Relaxed structures: Hf5Ti2C7

In Hf5Ti2C7, one C atom in 21 (site 2 of 4) was replaced by N, Si or P. All runs used one cell of 42 atoms, in which the atoms and the lattice relaxed.

Hf5Ti2C7 (C2/m), relaxed in r2SCAN:
{"group": "C2/m", "cell": {"a": 5.592, "b": 3.229, "c": 18.457, "beta": 95.8}, "sites": [["C", "2d", 0, 0.5, 0.5], ["C", "4i", 0.0688, 0, 0.2066], ["C", "4i", 0.1423, 0.5, 0.9269], ["C", "4i", 0.2157, 0, 0.6469], ["Hf", "2a", 0, 0, 0], ["Hf", "4i", 0.0737, 0.5, 0.7207], ["Hf", "4i", 0.1421, 0, 0.4264], ["Ti", "4i", 0.2131, 0.5, 0.1397]]}

Hf5Ti2C7 (C2/m), relaxed in PBEsol:
{"group": "C2/m", "cell": {"a": 5.55, "b": 3.205, "c": 18.319, "beta": 95.8}, "sites": [["C", "2d", 0, 0.5, 0.5], ["C", "4i", 0.0686, 0, 0.206], ["C", "4i", 0.1422, 0.5, 0.9267], ["C", "4i", 0.2158, 0, 0.6471], ["Hf", "2a", 0, 0, 0], ["Hf", "4i", 0.0738, 0.5, 0.721], ["Hf", "4i", 0.142, 0, 0.4263], ["Ti", "4i", 0.213, 0.5, 0.1395]]}

Hf5Ti2C7 (C2/m), relaxed in HSE06:
{"group": "C2/m", "cell": {"a": 5.584, "b": 3.224, "c": 18.433, "beta": 95.8}, "sites": [["C", "2d", 0, 0.5, 0.5], ["C", "4i", 0.0685, 0, 0.2057], ["C", "4i", 0.1422, 0.5, 0.9265], ["C", "4i", 0.2158, 0, 0.6472], ["Hf", "2a", 0, 0, 0], ["Hf", "4i", 0.0737, 0.5, 0.7209], ["Hf", "4i", 0.1421, 0, 0.4264], ["Ti", "4i", 0.2131, 0.5, 0.1395]]}

Hf5Ti2C7 (started in C2/m), relaxed in HSE12s:
{"group": "R-3m", "cell": {"a": 3.222, "c": 55.0}, "sites": [["C", "3a", 0, 0, 0], ["C", "6c", 0, 0, 0.1421], ["C", "6c", 0, 0, 0.2842], ["C", "6c", 0, 0, 0.4315], ["Hf", "3b", 0, 0, 0.5], ["Hf", "6c", 0, 0, 0.0737], ["Hf", "6c", 0, 0, 0.3579], ["Ti", "6c", 0, 0, 0.2132]]}

N substituting for C (site 2 of 4) in Hf5Ti2C7 (C2/m), 1 in 21, relaxed in r2SCAN:
{"group": "C2/m", "cell": {"a": 5.587, "b": 9.675, "c": 18.436, "beta": 95.8}, "sites": [["C", "4h", 0, 0.1666, 0.5], ["C", "4i", 0.0687, 0, 0.2071], ["C", "4i", 0.1422, 0.5, 0.9266], ["C", "4i", 0.2153, 0, 0.6457], ["C", "8j", 0.0692, 0.3332, 0.2071], ["C", "8j", 0.1422, 0.1667, 0.9267], ["C", "8j", 0.2153, 0.3333, 0.6457], ["Hf", "2a", 0, 0, 0], ["Hf", "4g", 0, 0.3333, 0], ["Hf", "4i", 0.0737, 0.5, 0.721], ["Hf", "4i", 0.1414, 0, 0.4258], ["Hf", "8j", 0.0738, 0.1667, 0.7213], ["Hf", "8j", 0.1422, 0.333, 0.4258], ["N", "2d", 0, 0.5, 0.5], ["Ti", "4i", 0.2131, 0.5, 0.1394], ["Ti", "8j", 0.2131, 0.1667, 0.1394]]}

N substituting for C (site 2 of 4) in Hf5Ti2C7 (C2/m), 1 in 21, relaxed in PBEsol:
{"group": "C2/m", "cell": {"a": 5.547, "b": 9.605, "c": 18.296, "beta": 95.81}, "sites": [["C", "4h", 0, 0.1666, 0.5], ["C", "4i", 0.0684, 0, 0.2064], ["C", "4i", 0.1422, 0.5, 0.9265], ["C", "4i", 0.2154, 0, 0.6462], ["C", "8j", 0.0689, 0.3332, 0.2064], ["C", "8j", 0.1422, 0.1667, 0.9265], ["C", "8j", 0.2154, 0.3333, 0.6461], ["Hf", "2a", 0, 0, 0], ["Hf", "4g", 0, 0.3333, 0], ["Hf", "4i", 0.0738, 0.5, 0.7212], ["Hf", "4i", 0.1419, 0, 0.4259], ["Hf", "8j", 0.0738, 0.1667, 0.7214], ["Hf", "8j", 0.1419, 0.3333, 0.4259], ["N", "2d", 0, 0.5, 0.5], ["Ti", "4i", 0.2131, 0.5, 0.1393], ["Ti", "8j", 0.2131, 0.1667, 0.1393]]}

N substituting for C (site 2 of 4) in Hf5Ti2C7 (C2/m), 1 in 21, relaxed in HSE06:
{"group": "C2/m", "cell": {"a": 5.579, "b": 9.661, "c": 18.413, "beta": 95.79}, "sites": [["C", "4h", 0, 0.1667, 0.5], ["C", "4i", 0.0685, 0, 0.2064], ["C", "4i", 0.1421, 0.5, 0.9262], ["C", "4i", 0.2154, 0, 0.646], ["C", "8j", 0.0689, 0.3332, 0.2064], ["C", "8j", 0.1421, 0.1667, 0.9263], ["C", "8j", 0.2153, 0.3334, 0.646], ["Hf", "2a", 0, 0, 0], ["Hf", "4g", 0, 0.3333, 0], ["Hf", "4i", 0.0738, 0.5, 0.7214], ["Hf", "4i", 0.1412, 0, 0.4257], ["Hf", "8j", 0.0739, 0.1667, 0.7217], ["Hf", "8j", 0.1422, 0.333, 0.4257], ["N", "2d", 0, 0.5, 0.5], ["Ti", "4i", 0.213, 0.5, 0.1392], ["Ti", "8j", 0.2131, 0.1667, 0.1392]]}

N substituting for C (site 2 of 4) in Hf5Ti2C7 (C2/m), 1 in 21, relaxed in HSE12s:
{"group": "C2/m", "cell": {"a": 5.576, "b": 9.656, "c": 18.403, "beta": 95.79}, "sites": [["C", "4h", 0, 0.1667, 0.5], ["C", "4i", 0.0684, 0, 0.2062], ["C", "4i", 0.142, 0.5, 0.9261], ["C", "4i", 0.2155, 0, 0.646], ["C", "8j", 0.0689, 0.3332, 0.2062], ["C", "8j", 0.1421, 0.1667, 0.9262], ["C", "8j", 0.2153, 0.3334, 0.646], ["Hf", "2a", 0, 0, 0], ["Hf", "4g", 0, 0.3333, 0], ["Hf", "4i", 0.0738, 0.5, 0.7214], ["Hf", "4i", 0.1413, 0, 0.4257], ["Hf", "8j", 0.0739, 0.1667, 0.7217], ["Hf", "8j", 0.1422, 0.3331, 0.4257], ["N", "2d", 0, 0.5, 0.5], ["Ti", "4i", 0.213, 0.5, 0.1392], ["Ti", "8j", 0.2131, 0.1667, 0.1392]]}

Si substituting for C (site 2 of 4) in Hf5Ti2C7 (C2/m), 1 in 21, relaxed in r2SCAN:
{"group": "C2/m", "cell": {"a": 5.629, "b": 9.749, "c": 18.633, "beta": 95.79}, "sites": [["C", "4h", 0, 0.1667, 0.5], ["C", "4i", 0.0687, 0, 0.2044], ["C", "4i", 0.1426, 0.5, 0.9277], ["C", "4i", 0.2188, 0, 0.6506], ["C", "8j", 0.0677, 0.3336, 0.2044], ["C", "8j", 0.1426, 0.1667, 0.9277], ["C", "8j", 0.216, 0.3343, 0.6506], ["Hf", "2a", 0, 0, 0], ["Hf", "4g", 0, 0.3333, 0], ["Hf", "4i", 0.0749, 0.5, 0.7245], ["Hf", "4i", 0.1197, 0, 0.4202], ["Hf", "8j", 0.0752, 0.1667, 0.7253], ["Hf", "8j", 0.1502, 0.3232, 0.4202], ["Si", "2d", 0, 0.5, 0.5], ["Ti", "4i", 0.2121, 0.5, 0.1375], ["Ti", "8j", 0.2126, 0.1665, 0.1375]]}

Si substituting for C (site 2 of 4) in Hf5Ti2C7 (C2/m), 1 in 21, relaxed in PBEsol:
{"group": "C2/m", "cell": {"a": 5.585, "b": 9.674, "c": 18.496, "beta": 95.8}, "sites": [["C", "4h", 0, 0.1667, 0.5], ["C", "4i", 0.0686, 0, 0.2037], ["C", "4i", 0.1425, 0.5, 0.9275], ["C", "4i", 0.2196, 0, 0.6509], ["C", "8j", 0.0675, 0.3336, 0.2037], ["C", "8j", 0.1426, 0.1667, 0.9276], ["C", "8j", 0.2157, 0.3347, 0.6509], ["Hf", "2a", 0, 0, 0], ["Hf", "4g", 0, 0.3333, 0], ["Hf", "4i", 0.075, 0.5, 0.7249], ["Hf", "4i", 0.1188, 0, 0.4198], ["Hf", "8j", 0.0753, 0.1667, 0.7257], ["Hf", "8j", 0.1505, 0.3228, 0.4198], ["Si", "2d", 0, 0.5, 0.5], ["Ti", "4i", 0.212, 0.5, 0.1373], ["Ti", "8j", 0.2126, 0.1665, 0.1373]]}

Si substituting for C (site 2 of 4) in Hf5Ti2C7 (C2/m), 1 in 21, relaxed in HSE06:
{"group": "C2/m", "cell": {"a": 5.619, "b": 9.734, "c": 18.613, "beta": 95.78}, "sites": [["C", "4h", 0, 0.1667, 0.5], ["C", "4i", 0.0684, 0, 0.2037], ["C", "4i", 0.1425, 0.5, 0.9273], ["C", "4i", 0.2189, 0, 0.6509], ["C", "8j", 0.0675, 0.3336, 0.2036], ["C", "8j", 0.1425, 0.1667, 0.9273], ["C", "8j", 0.2161, 0.3343, 0.6509], ["Hf", "2a", 0, 0, 0], ["Hf", "4g", 0, 0.3333, 0], ["Hf", "4i", 0.0751, 0.5, 0.7249], ["Hf", "4i", 0.1195, 0, 0.42], ["Hf", "8j", 0.0753, 0.1667, 0.7256], ["Hf", "8j", 0.1502, 0.3231, 0.42], ["Si", "2d", 0, 0.5, 0.5], ["Ti", "4i", 0.2121, 0.5, 0.1373], ["Ti", "8j", 0.2125, 0.1665, 0.1373]]}

Si substituting for C (site 2 of 4) in Hf5Ti2C7 (C2/m), 1 in 21, relaxed in HSE12s:
{"group": "C2/m", "cell": {"a": 5.617, "b": 9.729, "c": 18.608, "beta": 95.78}, "sites": [["C", "4h", 0, 0.1667, 0.5], ["C", "4i", 0.0684, 0, 0.2034], ["C", "4i", 0.1424, 0.5, 0.9272], ["C", "4i", 0.2189, 0, 0.651], ["C", "8j", 0.0675, 0.3336, 0.2034], ["C", "8j", 0.1424, 0.1667, 0.9272], ["C", "8j", 0.2162, 0.3342, 0.651], ["Hf", "2a", 0, 0, 0], ["Hf", "4g", 0, 0.3333, 0], ["Hf", "4i", 0.0751, 0.5, 0.7249], ["Hf", "4i", 0.1195, 0, 0.4199], ["Hf", "8j", 0.0753, 0.1667, 0.7257], ["Hf", "8j", 0.1502, 0.3231, 0.42], ["Si", "2d", 0, 0.5, 0.5], ["Ti", "4i", 0.2121, 0.5, 0.1373], ["Ti", "8j", 0.2125, 0.1665, 0.1373]]}

P substituting for C (site 2 of 4) in Hf5Ti2C7 (C2/m), 1 in 21, relaxed in r2SCAN:
{"group": "C2/m", "cell": {"a": 5.631, "b": 9.751, "c": 18.585, "beta": 95.8}, "sites": [["C", "4h", 0, 0.1667, 0.5], ["C", "4i", 0.0683, 0, 0.2049], ["C", "4i", 0.1424, 0.5, 0.9274], ["C", "4i", 0.2191, 0, 0.6498], ["C", "8j", 0.0683, 0.3333, 0.2049], ["C", "8j", 0.1425, 0.1667, 0.9276], ["C", "8j", 0.2154, 0.3346, 0.6498], ["Hf", "2a", 0, 0, 0], ["Hf", "4g", 0, 0.3333, 0], ["Hf", "4i", 0.0747, 0.5, 0.7242], ["Hf", "4i", 0.1233, 0, 0.4208], ["Hf", "8j", 0.075, 0.1667, 0.725], ["Hf", "8j", 0.1488, 0.3249, 0.4208], ["P", "2d", 0, 0.5, 0.5], ["Ti", "4i", 0.2122, 0.5, 0.1376], ["Ti", "8j", 0.2127, 0.1665, 0.1376]]}

P substituting for C (site 2 of 4) in Hf5Ti2C7 (C2/m), 1 in 21, relaxed in PBEsol:
{"group": "C2/m", "cell": {"a": 5.588, "b": 9.677, "c": 18.446, "beta": 95.81}, "sites": [["C", "4h", 0, 0.1667, 0.5], ["C", "4i", 0.0681, 0, 0.2041], ["C", "4i", 0.1424, 0.5, 0.9273], ["C", "4i", 0.2198, 0, 0.6502], ["C", "8j", 0.068, 0.3333, 0.2042], ["C", "8j", 0.1425, 0.1667, 0.9274], ["C", "8j", 0.2153, 0.3348, 0.6502], ["Hf", "2a", 0, 0, 0], ["Hf", "4g", 0, 0.3333, 0], ["Hf", "4i", 0.0749, 0.5, 0.7247], ["Hf", "4i", 0.1234, 0, 0.4206], ["Hf", "8j", 0.0751, 0.1667, 0.7252], ["Hf", "8j", 0.1486, 0.325, 0.4206], ["P", "2d", 0, 0.5, 0.5], ["Ti", "4i", 0.2122, 0.5, 0.1374], ["Ti", "8j", 0.2126, 0.1665, 0.1374]]}

P substituting for C (site 2 of 4) in Hf5Ti2C7 (C2/m), 1 in 21, relaxed in HSE06:
{"group": "C2/m", "cell": {"a": 5.622, "b": 9.736, "c": 18.563, "beta": 95.79}, "sites": [["C", "4h", 0, 0.1667, 0.5], ["C", "4i", 0.0681, 0, 0.2041], ["C", "4i", 0.1423, 0.5, 0.9271], ["C", "4i", 0.2192, 0, 0.65], ["C", "8j", 0.068, 0.3333, 0.2041], ["C", "8j", 0.1424, 0.1667, 0.9272], ["C", "8j", 0.2154, 0.3346, 0.65], ["Hf", "2a", 0, 0, 0], ["Hf", "4g", 0, 0.3333, 0], ["Hf", "4i", 0.0748, 0.5, 0.7246], ["Hf", "4i", 0.1232, 0, 0.4206], ["Hf", "8j", 0.0751, 0.1667, 0.7253], ["Hf", "8j", 0.1488, 0.3248, 0.4206], ["P", "2d", 0, 0.5, 0.5], ["Ti", "4i", 0.2122, 0.5, 0.1374], ["Ti", "8j", 0.2126, 0.1665, 0.1374]]}

P substituting for C (site 2 of 4) in Hf5Ti2C7 (C2/m), 1 in 21, relaxed in HSE12s:
{"group": "C2/m", "cell": {"a": 5.619, "b": 9.731, "c": 18.556, "beta": 95.79}, "sites": [["C", "4h", 0, 0.1667, 0.5], ["C", "4i", 0.068, 0, 0.2039], ["C", "4i", 0.1423, 0.5, 0.9269], ["C", "4i", 0.2192, 0, 0.6501], ["C", "8j", 0.068, 0.3333, 0.204], ["C", "8j", 0.1424, 0.1667, 0.927], ["C", "8j", 0.2154, 0.3346, 0.6501], ["Hf", "2a", 0, 0, 0], ["Hf", "4g", 0, 0.3332, 0], ["Hf", "4i", 0.0748, 0.5, 0.7246], ["Hf", "4i", 0.1231, 0, 0.4206], ["Hf", "8j", 0.0751, 0.1667, 0.7254], ["Hf", "8j", 0.1489, 0.3248, 0.4206], ["P", "2d", 0, 0.5, 0.5], ["Ti", "4i", 0.2122, 0.5, 0.1374], ["Ti", "8j", 0.2127, 0.1665, 0.1374]]}
